Relaxed structures: Ag

In pure Ag, every Ag atom was replaced by Co, Cu, In or Sb. Each began in the structure of Ag, and the atoms and the lattice relaxed within its symmetry.

Ag (P63/mmc), relaxed in vdW-DF (SIESTA):
{"group": "P6_3/mmc", "cell": {"a": 2.992, "c": 4.951}, "sites": [["Ag", "2c", "1/3", "2/3", 0.25]]}

Co (P63/mmc), spin-polarized, relaxed in vdW-DF (SIESTA):
{"group": "P6_3/mmc", "cell": {"a": 2.534, "c": 4.096}, "sites": [["Co", "2c", "1/3", "2/3", 0.25]]}

Cu (P63/mmc), relaxed in vdW-DF (SIESTA):
{"group": "P6_3/mmc", "cell": {"a": 2.605, "c": 4.314}, "sites": [["Cu", "2c", "1/3", "2/3", 0.25]]}

In (P63/mmc), relaxed in PBEsol (VASP):
{"group": "P6_3/mmc", "cell": {"a": 3.359, "c": 5.27}, "sites": [["In", "2c", "1/3", "2/3", 0.25]]}

In (P63/mmc), relaxed in vdW-DF (SIESTA):
{"group": "P6_3/mmc", "cell": {"a": 3.623, "c": 5.601}, "sites": [["In", "2c", "1/3", "2/3", 0.25]]}

Sb (P63/mmc), unstable to distortion according to a learned potential, relaxed in PBEsol (VASP):
{"group": "P6_3/mmc", "cell": {"a": 3.505, "c": 4.949}, "sites": [["Sb", "2c", "1/3", "2/3", 0.25]]}
